Relaxed structures: WB

The outermost plane of W on both faces of a (100) film of WB was replaced by V, Fe or Mo. The film has 24 atoms in its cell. They relaxed, at the in-plane lattice that an earlier step gave it.

A (100) film of WB, about 10 Å thick, relaxed in PBEsol:
24
Lattice="8.4395 0 0 0 3.0866 0 0 0 20.8788" pbc="T T F"
B 7.971 0.772 6.506
B 0.468 2.315 6.506
W 5.471 0.772 6.65
W 2.969 2.315 6.65
W 1.225 0.772 8.059
B 3.684 0.772 8.054
B 4.755 2.315 8.054
W 7.214 2.315 8.059
B 7.914 0.772 9.643
B 0.526 2.315 9.643
W 5.437 0.772 9.653
W 3.003 2.315 9.653
W 1.217 0.772 11.226
B 3.694 0.772 11.236
B 4.745 2.315 11.236
W 7.222 2.315 11.226
W 5.445 0.772 12.82
B 7.904 0.772 12.825
B 0.536 2.315 12.825
W 2.995 2.315 12.82
W 1.251 0.772 14.229
W 7.188 2.315 14.229
B 3.751 0.772 14.372
B 4.688 2.315 14.372

A (100) film of WB, about 10 Å thick, relaxed in r2SCAN:
24
Lattice="8.4395 0 0 0 3.0866 0 0 0 20.8788" pbc="T T F"
B 7.973 0.772 6.48
B 0.467 2.315 6.48
W 5.475 0.772 6.632
W 2.965 2.315 6.632
W 1.224 0.772 8.048
B 3.686 0.772 8.041
B 4.753 2.315 8.041
W 7.216 2.315 8.048
W 5.436 0.772 9.648
B 7.914 0.772 9.639
B 0.526 2.315 9.639
W 3.004 2.315 9.648
W 1.216 0.772 11.231
B 3.694 0.772 11.24
B 4.746 2.315 11.24
W 7.224 2.315 11.231
W 5.443 0.772 12.831
B 7.906 0.772 12.838
B 0.533 2.315 12.838
W 2.996 2.315 12.831
W 1.255 0.772 14.247
W 7.184 2.315 14.247
B 3.753 0.772 14.399
B 4.686 2.315 14.399

A (100) film of WB, about 10 Å thick, with V for the outermost W, spin-polarized, relaxed in PBEsol:
24
Lattice="8.4395 0 0 0 3.0866 0 0 0 20.8662" pbc="T T F"
B 8.011 0.772 6.54
B 0.429 2.315 6.54
V 5.438 0.772 6.73
V 3.001 2.315 6.73
W 1.271 0.772 8.032
W 7.169 2.315 8.032
B 3.706 0.772 8.061
B 4.733 2.315 8.061
B 7.912 0.772 9.602
B 0.528 2.315 9.602
W 5.429 0.772 9.675
W 3.011 2.315 9.675
W 1.209 0.772 11.191
W 7.231 2.315 11.191
B 3.692 0.772 11.264
B 4.748 2.315 11.264
W 5.491 0.772 12.835
B 7.926 0.772 12.805
B 0.514 2.315 12.805
W 2.949 2.315 12.835
V 1.218 0.772 14.136
V 7.221 2.315 14.136
B 3.791 0.772 14.326
B 4.649 2.315 14.326

A (100) film of WB, about 10 Å thick, with V for the outermost W, spin-polarized, relaxed in r2SCAN (doubtful):
24
Lattice="8.4395 0 0 0 3.0866 0 0 0 20.8662" pbc="T T F"
B 8.008 0.772 6.516
B 0.431 2.315 6.516
V 5.547 0.772 6.652
V 2.892 2.315 6.652
B 3.719 0.772 7.983
B 4.72 2.315 7.983
W 1.24 0.772 8.073
W 7.2 2.315 8.073
W 5.432 0.772 9.642
B 7.906 0.772 9.643
B 0.534 2.315 9.643
W 3.008 2.315 9.642
W 1.212 0.772 11.224
B 3.686 0.772 11.223
B 4.753 2.315 11.223
W 7.228 2.315 11.224
W 5.46 0.772 12.793
W 2.98 2.315 12.793
B 7.939 0.772 12.883
B 0.5 2.315 12.883
V 1.328 0.772 14.215
V 7.112 2.315 14.215
B 3.789 0.772 14.35
B 4.651 2.315 14.35

A (100) film of WB, about 10 Å thick, with Fe for the outermost W, spin-polarized, relaxed in PBEsol:
24
Lattice="8.4395 0 0 0 3.0866 0 0 0 20.8662" pbc="T T F"
B 7.994 0.772 6.559
B 0.446 2.315 6.559
Fe 5.518 0.772 6.867
Fe 2.922 2.315 6.867
B 3.7 0.772 7.986
B 4.739 2.315 7.986
W 1.261 0.772 8.058
W 7.178 2.315 8.058
B 7.92 0.772 9.619
B 0.52 2.315 9.619
W 5.427 0.772 9.667
W 3.012 2.315 9.667
W 1.208 0.772 11.199
B 3.7 0.772 11.247
B 4.739 2.315 11.247
W 7.232 2.315 11.199
W 5.481 0.772 12.809
W 2.959 2.315 12.809
B 7.92 0.772 12.881
B 0.519 2.315 12.881
Fe 1.298 0.772 13.999
Fe 7.142 2.315 13.999
B 3.774 0.772 14.307
B 4.665 2.315 14.307

A (100) film of WB, about 10 Å thick, with Fe for the outermost W, spin-polarized, relaxed in r2SCAN (doubtful):
24
Lattice="8.4395 0 0 0 3.0866 0 0 0 20.8662" pbc="T T F"
B 8.014 0.772 6.526
B 0.426 2.315 6.526
Fe 5.476 0.772 6.8
Fe 2.964 2.315 6.8
W 1.268 0.772 8.034
B 3.702 0.772 8.025
B 4.737 2.315 8.025
W 7.171 2.315 8.034
B 7.915 0.772 9.591
B 0.525 2.315 9.591
W 5.416 0.772 9.682
W 3.024 2.315 9.682
W 1.196 0.772 11.185
W 7.243 2.315 11.185
B 3.695 0.772 11.275
B 4.745 2.315 11.275
W 5.488 0.772 12.832
B 7.922 0.772 12.842
B 0.518 2.315 12.842
W 2.951 2.315 12.832
Fe 1.256 0.772 14.066
Fe 7.183 2.315 14.066
B 3.794 0.772 14.34
B 4.645 2.315 14.34

A (100) film of WB, about 10 Å thick, with Mo for the outermost W, relaxed in PBEsol:
24
Lattice="8.4395 0 0 0 3.0866 0 0 0 20.8662" pbc="T T F"
B 7.981 0.772 6.521
B 0.459 2.315 6.521
Mo 5.505 0.772 6.65
Mo 2.934 2.315 6.65
B 3.696 0.772 8.024
B 4.744 2.315 8.024
W 1.228 0.772 8.063
W 7.211 2.315 8.063
W 5.438 0.772 9.642
B 7.915 0.772 9.643
B 0.525 2.315 9.643
W 3.001 2.315 9.642
W 1.218 0.772 11.224
B 3.695 0.772 11.223
B 4.745 2.315 11.223
W 7.221 2.315 11.224
W 5.448 0.772 12.803
B 7.915 0.772 12.843
B 0.524 2.315 12.843
W 2.992 2.315 12.803
Mo 1.286 0.772 14.216
Mo 7.154 2.315 14.216
B 3.761 0.772 14.346
B 4.679 2.315 14.346

A (100) film of WB, about 10 Å thick, with Mo for the outermost W, relaxed in r2SCAN:
24
Lattice="8.4395 0 0 0 3.0866 0 0 0 20.8662" pbc="T T F"
B 7.984 0.772 6.495
B 0.456 2.315 6.495
Mo 5.509 0.772 6.628
Mo 2.931 2.315 6.628
B 3.697 0.772 8.01
B 4.742 2.315 8.01
W 1.227 0.772 8.052
W 7.213 2.315 8.052
W 5.437 0.772 9.638
B 7.914 0.772 9.638
B 0.525 2.315 9.638
W 3.003 2.315 9.638
W 1.217 0.772 11.228
B 3.695 0.772 11.228
B 4.745 2.315 11.228
W 7.223 2.315 11.228
W 5.447 0.772 12.814
W 2.993 2.315 12.814
B 7.917 0.772 12.856
B 0.523 2.315 12.856
Mo 1.289 0.772 14.238
Mo 7.15 2.315 14.238
B 3.764 0.772 14.371
B 4.675 2.315 14.371
